Relaxed structures: AlBN2

In AlBN2, every N atom was replaced by P or As. Each began in the structure of AlBN2, and the atoms and the lattice relaxed within its symmetry.

AlBN2 (Cm), unstable to distortion according to a learned potential, relaxed in PBEsol (VASP):
{"group": "Cm", "cell": {"a": 11.406, "b": 2.705, "c": 8.789, "beta": 125.99}, "sites": [["Al", "2a", 0.0529, 0, 0.9679], ["Al", "2a", 0.2691, 0, 0.7055], ["Al", "2a", 0.4677, 0, 0.6134], ["B", "2a", 0.0197, 0.5, 0.3838], ["B", "2a", 0.2904, 0.5, 0.2512], ["B", "2a", 0.421, 0.5, 0.0869], ["N", "2a", 0.0136, 0, 0.2875], ["N", "2a", 0.1291, 0.5, 0.605], ["N", "2a", 0.1758, 0.5, 0.0613], ["N", "2a", 0.356, 0, 0.3519], ["N", "2a", 0.3923, 0, 0.9801], ["N", "2a", 0.4126, 0.5, 0.7055]]}

AlBP2 (Cm), relaxed in PBEsol (VASP):
{"group": "Cm", "cell": {"a": 14.331, "b": 3.29, "c": 10.275, "beta": 124.91}, "sites": [["Al", "2a", 0.0359, 0, 0.9725], ["Al", "2a", 0.2619, 0, 0.7213], ["Al", "2a", 0.4332, 0, 0.5894], ["B", "2a", 0.0332, 0.5, 0.4038], ["B", "2a", 0.2874, 0.5, 0.2091], ["B", "2a", 0.4626, 0.5, 0.1113], ["P", "2a", 0.0726, 0, 0.3367], ["P", "2a", 0.1149, 0.5, 0.636], ["P", "2a", 0.1633, 0.5, 0.9997], ["P", "2a", 0.3636, 0, 0.3153], ["P", "2a", 0.3827, 0.5, 0.6984], ["P", "2a", 0.3886, 0, 0.0066]]}

AlBAs2 (Cm), relaxed in PBEsol (VASP):
{"group": "Cm", "cell": {"a": 14.693, "b": 3.438, "c": 10.731, "beta": 123.75}, "sites": [["Al", "2a", 0.0363, 0, 0.9767], ["Al", "2a", 0.2643, 0, 0.7284], ["Al", "2a", 0.4334, 0, 0.5911], ["As", "2a", 0.0768, 0, 0.3303], ["As", "2a", 0.1151, 0.5, 0.6299], ["As", "2a", 0.1665, 0.5, 0.9963], ["As", "2a", 0.3618, 0, 0.3199], ["As", "2a", 0.3778, 0, 0.0086], ["As", "2a", 0.3864, 0.5, 0.7053], ["B", "2a", 0.0342, 0.5, 0.3984], ["B", "2a", 0.2839, 0.5, 0.2108], ["B", "2a", 0.4636, 0.5, 0.1042]]}
